Relaxed structures: MgHf4TiNi6

Biaxial strain was applied to MgHf4TiNi6 in the (001) plane. Positive strain is tensile. Indices refer to the conventional cell of the ordered crystal (Imm2). The atoms and the rest of the lattice relaxed, so that the only stress is the imposed one.

MgHf4TiNi6 (Imm2), -1% biaxial strain in the (001) plane, relaxed in r2SCAN (VASP):
{"group": "Imm2", "cell": {"a": 4.329, "b": 6.215, "c": 13.404}, "sites": [["Hf", "2a", 0, 0, 0.3315], ["Hf", "2b", 0, 0.5, 0.0016], ["Hf", "2b", 0, 0.5, 0.3437], ["Hf", "2b", 0, 0.5, 0.6566], ["Mg", "2a", 0, 0, 0.0003], ["Ni", "4d", 0, 0.2198, 0.5076], ["Ni", "4d", 0, 0.2535, 0.8132], ["Ni", "4d", 0, 0.276, 0.178], ["Ti", "2a", 0, 0, 0.6685]]}

MgHf4TiNi6 (Imm2), -1% biaxial strain in the (001) plane, relaxed in PBEsol (VASP):
{"group": "Imm2", "cell": {"a": 4.311, "b": 6.178, "c": 13.33}, "sites": [["Hf", "2a", 0, 0, 0.3315], ["Hf", "2b", 0, 0.5, 0.0015], ["Hf", "2b", 0, 0.5, 0.3438], ["Hf", "2b", 0, 0.5, 0.6568], ["Mg", "2a", 0, 0, 0.0006], ["Ni", "4d", 0, 0.22, 0.5075], ["Ni", "4d", 0, 0.2526, 0.813], ["Ni", "4d", 0, 0.2773, 0.1782], ["Ti", "2a", 0, 0, 0.6681]]}

MgHf4TiNi6 (Imm2), -0.5% biaxial strain in the (001) plane, relaxed in r2SCAN (VASP):
{"group": "Imm2", "cell": {"a": 4.351, "b": 6.246, "c": 13.323}, "sites": [["Hf", "2a", 0, 0, 0.331], ["Hf", "2b", 0, 0.5, 0.0015], ["Hf", "2b", 0, 0.5, 0.3437], ["Hf", "2b", 0, 0.5, 0.6564], ["Mg", "2a", 0, 0, 0.0005], ["Ni", "4d", 0, 0.2184, 0.5072], ["Ni", "4d", 0, 0.2547, 0.8138], ["Ni", "4d", 0, 0.2769, 0.178], ["Ti", "2a", 0, 0, 0.6689]]}

MgHf4TiNi6 (Imm2), -0.5% biaxial strain in the (001) plane, relaxed in PBEsol (VASP):
{"group": "Imm2", "cell": {"a": 4.333, "b": 6.209, "c": 13.253}, "sites": [["Hf", "2a", 0, 0, 0.331], ["Hf", "2b", 0, 0.5, 0.0014], ["Hf", "2b", 0, 0.5, 0.3439], ["Hf", "2b", 0, 0.5, 0.6566], ["Mg", "2a", 0, 0, 0.0008], ["Ni", "4d", 0, 0.2185, 0.5071], ["Ni", "4d", 0, 0.2536, 0.8136], ["Ni", "4d", 0, 0.2781, 0.1782], ["Ti", "2a", 0, 0, 0.6685]]}

MgHf4TiNi6 (Imm2), +0.5% biaxial strain in the (001) plane, relaxed in r2SCAN (VASP):
{"group": "Imm2", "cell": {"a": 4.395, "b": 6.309, "c": 13.169}, "sites": [["Hf", "2a", 0, 0, 0.3299], ["Hf", "2b", 0, 0.5, 0.0014], ["Hf", "2b", 0, 0.5, 0.344], ["Hf", "2b", 0, 0.5, 0.6559], ["Mg", "2a", 0, 0, 0.0007], ["Ni", "4d", 0, 0.2159, 0.5064], ["Ni", "4d", 0, 0.2572, 0.8149], ["Ni", "4d", 0, 0.2785, 0.1779], ["Ti", "2a", 0, 0, 0.6697]]}

MgHf4TiNi6 (Imm2), +0.5% biaxial strain in the (001) plane, relaxed in PBEsol (VASP):
{"group": "Imm2", "cell": {"a": 4.377, "b": 6.272, "c": 13.104}, "sites": [["Hf", "2a", 0, 0, 0.3299], ["Hf", "2b", 0, 0.5, 0.0013], ["Hf", "2b", 0, 0.5, 0.3442], ["Hf", "2b", 0, 0.5, 0.6561], ["Mg", "2a", 0, 0, 0.001], ["Ni", "4d", 0, 0.2159, 0.5064], ["Ni", "4d", 0, 0.2559, 0.8145], ["Ni", "4d", 0, 0.2795, 0.1782], ["Ti", "2a", 0, 0, 0.6693]]}

MgHf4TiNi6 (Imm2), +1% biaxial strain in the (001) plane, relaxed in r2SCAN (VASP):
{"group": "Imm2", "cell": {"a": 4.416, "b": 6.34, "c": 13.095}, "sites": [["Hf", "2a", 0, 0, 0.3293], ["Hf", "2b", 0, 0.5, 0.0013], ["Hf", "2b", 0, 0.5, 0.3442], ["Hf", "2b", 0, 0.5, 0.6555], ["Mg", "2a", 0, 0, 0.0008], ["Ni", "4d", 0, 0.2147, 0.5061], ["Ni", "4d", 0, 0.2587, 0.8154], ["Ni", "4d", 0, 0.2794, 0.1779], ["Ti", "2a", 0, 0, 0.6701]]}

MgHf4TiNi6 (Imm2), +1% biaxial strain in the (001) plane, relaxed in PBEsol (VASP):
{"group": "Imm2", "cell": {"a": 4.399, "b": 6.303, "c": 13.031}, "sites": [["Hf", "2a", 0, 0, 0.3293], ["Hf", "2b", 0, 0.5, 0.0012], ["Hf", "2b", 0, 0.5, 0.3444], ["Hf", "2b", 0, 0.5, 0.6558], ["Mg", "2a", 0, 0, 0.0011], ["Ni", "4d", 0, 0.2148, 0.506], ["Ni", "4d", 0, 0.2572, 0.815], ["Ni", "4d", 0, 0.2803, 0.1782], ["Ti", "2a", 0, 0, 0.6697]]}

MgHf4TiNi6 (Imm2), +1% biaxial strain in the (001) plane, other dimensions held, relaxed in r2SCAN (VASP):
{"group": "Imm2", "cell": {"a": 4.416, "b": 6.34, "c": 13.244}, "sites": [["Hf", "2a", 0, 0, 0.3301], ["Hf", "2b", 0, 0.5, 0.0017], ["Hf", "2b", 0, 0.5, 0.3435], ["Hf", "2b", 0, 0.5, 0.656], ["Mg", "2a", 0, 0, 0.0005], ["Ni", "4d", 0, 0.2148, 0.5066], ["Ni", "4d", 0, 0.2582, 0.8143], ["Ni", "4d", 0, 0.279, 0.1784], ["Ti", "2a", 0, 0, 0.6697]]}

MgHf4TiNi6 (Imm2), +1% biaxial strain in the (001) plane, other dimensions held, relaxed in PBEsol (VASP):
{"group": "Imm2", "cell": {"a": 4.399, "b": 6.303, "c": 13.178}, "sites": [["Hf", "2a", 0, 0, 0.3301], ["Hf", "2b", 0, 0.5, 0.0016], ["Hf", "2b", 0, 0.5, 0.3437], ["Hf", "2b", 0, 0.5, 0.6562], ["Mg", "2a", 0, 0, 0.0008], ["Ni", "4d", 0, 0.2149, 0.5065], ["Ni", "4d", 0, 0.2571, 0.8139], ["Ni", "4d", 0, 0.28, 0.1787], ["Ti", "2a", 0, 0, 0.6693]]}
